Relaxed structures: In4AlP3Sb2

Films of In4AlP3Sb2 with (010) faces were cut to different thicknesses. Each has the bulk's composition, and bare surfaces. Indices refer to the conventional cell of the ordered crystal (Cm). On the hexagonal axes of the simpler crystal in which Al and In aren't told apart, (010) is of the type {11-20}. The in-plane lattice was held at the bulk's, and all atoms relaxed.

The (010) surface of In4AlP3Sb2 (R3m), 4.3 Å film, relaxed in PBEsol:
20
Lattice="17.6847 -0.0047 0 -1.0387 7.3459 0 0 0 15.1421" pbc="T T F"
Sb 12.291 5.706 5.942
Sb 5.173 7.156 6.129
P 16.498 1.345 6.365
P 9.096 2.657 6.388
P 1.892 4.175 6.39
In 9.915 4.902 7.215
In 14.255 0.65 7.282
Al 7.043 2.05 7.296
In -0.35 3.527 7.324
In 2.737 6.376 7.284
Al 6.523 5.723 7.846
In -0.87 7.2 7.819
In 10.435 1.229 7.927
In 3.257 2.703 7.858
In 13.735 4.323 7.861
P 2.411 0.502 8.752
P 15.978 5.018 8.777
P 8.577 6.33 8.754
Sb 5.693 3.483 9.013
Sb 12.81 2.033 9.2

The (010) surface of In4AlP3Sb2 (R3m), 6.4 Å film, relaxed in PBEsol:
30
Lattice="17.6847 -0.0047 0 -1.0387 7.3459 0 0 0 17.2843" pbc="T T F"
Sb 12.493 5.397 6.011
Sb 5.357 6.941 6.192
P 16.776 1.129 6.359
P 9.221 2.538 6.368
P 2.012 4.056 6.368
In 14.352 0.607 6.765
Al 7.032 2.046 6.941
In 9.861 4.934 6.898
In 2.693 6.425 6.941
In -0.376 3.53 6.951
In 17.566 0.176 8.642
P 2.444 0.517 8.642
In 10.01 1.579 8.642
Sb 12.815 1.992 8.642
In 2.825 3.091 8.642
Sb 5.633 3.518 8.642
In 13.43 4.732 8.642
P 16.009 4.966 8.642
Al 6.205 6.15 8.642
P 8.593 6.352 8.642
Al 7.032 2.046 10.344
In -0.376 3.53 10.333
In 2.693 6.425 10.343
In 9.861 4.934 10.386
In 14.352 0.607 10.519
P 16.776 1.129 10.925
P 9.221 2.538 10.916
P 2.012 4.056 10.916
Sb 5.357 6.941 11.092
Sb 12.493 5.397 11.273

The (010) surface of In4AlP3Sb2 (R3m), 8.6 Å film, relaxed in PBEsol:
40
Lattice="17.6847 -0.0047 0 -1.0387 7.3459 0 0 0 19.4264" pbc="T T F"
Sb 12.461 5.444 5.833
Sb 5.305 6.968 6.115
P 16.754 1.146 6.376
P 9.239 2.529 6.408
P 2.057 4.042 6.421
In 14.355 0.543 6.869
In 9.953 4.893 7.019
Al 7.074 1.985 7.05
In -0.291 3.484 7.122
In 2.738 6.379 7.124
In 13.554 4.605 8.312
Al 6.274 6.048 8.434
In 17.585 0.107 8.554
In 10.09 1.499 8.581
In 2.939 2.997 8.576
P 2.443 0.465 8.733
P 16.067 4.918 8.712
P 8.626 6.297 8.677
Sb 12.873 1.937 8.75
Sb 5.726 3.451 8.76
P 16.586 1.245 10.714
P 9.146 2.624 10.75
P 1.924 4.138 10.694
Sb 12.354 5.61 10.676
Sb 5.206 7.124 10.666
In 9.571 5.172 10.845
In 17.066 3.78 10.872
In 2.42 6.67 10.85
Al 6.793 2.375 10.993
In 14.073 0.933 11.114
In 3.257 2.706 12.302
In -0.81 7.157 12.305
In 10.472 1.22 12.407
Al 6.555 5.658 12.376
In 13.836 4.216 12.557
P 2.577 0.369 13.005
P 8.719 6.202 13.018
P 16.235 4.819 13.051
Sb 5.824 3.295 13.311
Sb 12.981 1.771 13.594
